Relaxed structures: Zr2PdS4

One point defect at a time was put into Zr2PdS4: S vacancy; Zr-on-Pd antisite; S interstitial. The perfect cell has 28 atoms. Its lattice was held, and the atoms relaxed.

Zr2PdS4 (I41/amd), relaxed in r2SCAN (VASP):
{"group": "I4_1/amd", "origin": 2, "cell": {"a": 7.454, "c": 10.541}, "sites": [["Pd", "4b", 0, 0.25, 0.375], ["S", "16h", 0, 0.0105, 0.7551], ["Zr", "8c", 0, 0, 0]]}

A neutral S vacancy in Zr2PdS4 (I41/amd), 28-atom cell, relaxed in PBEsol (our DFT code) (doubtful: a reported test of magnetic order or of stability may not show what is said of it):
27
Lattice="-5.2106 0 -5.2106 -5.2106 0 5.2106 0 10.4207 0" pbc="T T T"
Pd -5.19 5.334 -5.19
Zr -3.92 1.463 -3.92
Pd -3.859 7.228 -3.859
S -3.839 3.94 -3.839
S -3.706 9.438 -3.706
Zr -6.228 8.977 -3.507
S -1.355 4.036 -1.355
S -3.961 6.484 -1.35
S -3.81 1.384 -1.323
Zr -1.312 1.649 -1.312
S -6.508 3.814 -1.297
Zr -3.972 3.945 -1.257
Zr -6.517 6.337 -1.306
S -6.292 8.994 -1.081
Zr -8.718 8.977 -1.018
Pd -5.001 0.002 0.209
S -1.271 1.095 1.19
Zr -6.468 3.945 1.239
S -6.561 6.484 1.25
Zr -4.002 6.692 1.209
S -3.935 4.077 1.276
S -1.461 6.543 1.331
S -6.533 1.384 1.401
S -3.602 9.177 1.608
Pd -2.674 2.493 2.537
S -3.88 6.543 3.75
S -4.02 1.095 3.939

A neutral Zr-on-Pd antisite in Zr2PdS4 (I41/amd), 28-atom cell, spin-polarized, relaxed in PBEsol (our DFT code):
{"group": "P-4m2", "cell": {"a": 7.369, "c": 10.421}, "sites": [["Pd", "1b", 0.5, 0.5, 0], ["Pd", "2g", 0, 0.5, 0.7537], ["S", "4j", 0, 0.2359, 0.8758], ["S", "4j", 0, 0.2656, 0.3669], ["S", "4k", 0.2423, 0.5, 0.1307], ["S", "4k", 0.2507, 0.5, 0.6206], ["Zr", "1d", 0, 0, 0.5], ["Zr", "4j", 0, 0.2545, 0.116], ["Zr", "4k", 0.27, 0.5, 0.3777]]}

A neutral Zr-on-Pd antisite in Zr2PdS4 (I41/amd), 28-atom cell, spin-polarized, relaxed in r2SCAN (VASP):
{"group": "P-4m2", "cell": {"a": 7.454, "c": 10.541}, "sites": [["Pd", "1b", 0.5, 0.5, 0], ["Pd", "2g", 0, 0.5, 0.7524], ["S", "4j", 0, 0.2353, 0.8772], ["S", "4j", 0, 0.265, 0.3674], ["S", "4k", 0.2402, 0.5, 0.1311], ["S", "4k", 0.2524, 0.5, 0.6193], ["Zr", "1d", 0, 0, 0.5], ["Zr", "4j", 0, 0.2543, 0.116], ["Zr", "4k", 0.2707, 0.5, 0.377]]}

A neutral S interstitial in Zr2PdS4 (I41/amd), 28-atom cell, relaxed in PBEsol (our DFT code):
29
Lattice="-5.2106 0 -5.2106 -5.2106 0 5.2106 0 10.4207 0" pbc="T T T"
Zr -3.955 1.308 -3.842
S -4.05 9.206 -3.736
Pd -2.529 7.791 -2.454
S -4.062 6.239 -1.55
Zr -6.597 6.416 -1.48
S -6.498 8.967 -1.446
S -3.765 1.304 -1.298
Zr -3.941 3.796 -1.268
S -6.51 3.852 -1.26
S -9.04 1.245 -1.137
Zr -8.931 9.041 -0.942
S -3.407 8.707 -0.513
Pd -5.136 10.22 0.094
Zr -3.955 6.789 1.089
Zr -1.453 9.138 1.108
S -1.297 1.281 1.217
S -3.967 4.112 1.23
S -6.513 6.498 1.154
S -1.413 6.547 1.213
S -6.529 1.324 1.311
S -9.08 3.831 1.327
Zr -6.52 3.914 1.279
S -3.85 9.342 1.824
Pd -2.712 2.613 2.556
S -3.901 6.557 3.729
S -6.572 3.893 3.836
S -6.135 9.222 3.767
Zr -6.372 1.384 3.865
Pd -5.179 5.214 5.16

A neutral S interstitial in Zr2PdS4 (I41/amd), 28-atom cell, relaxed in r2SCAN (VASP):
29
Lattice="-5.2705 0 -5.2705 -5.2705 0 5.2705 0 10.5409 0" pbc="T T T"
Zr -3.993 1.321 -3.897
S -4.106 9.316 -3.813
Pd -2.535 7.857 -2.425
S -4.119 6.292 -1.559
Zr -6.675 6.488 -1.51
S -6.582 9.061 -1.469
S -3.798 1.334 -1.339
Zr -3.984 3.837 -1.274
S -6.573 3.911 -1.267
S -9.153 1.265 -1.147
Zr -9.027 9.138 -0.97
S -3.464 8.8 -0.527
Pd -5.196 10.331 0.12
Zr -4.001 6.877 1.091
Zr -1.504 9.252 1.113
S -1.294 1.289 1.216
S -4.028 4.156 1.232
S -6.575 6.574 1.156
S -1.443 6.641 1.232
S -6.609 1.36 1.339
Zr -6.599 3.97 1.293
S -9.174 3.863 1.352
S -3.907 9.43 1.853
Pd -2.729 2.647 2.585
S -3.929 6.634 3.778
S -6.202 9.347 3.839
Zr -6.431 1.402 3.908
S -6.647 3.929 3.867
Pd -5.247 5.274 5.228
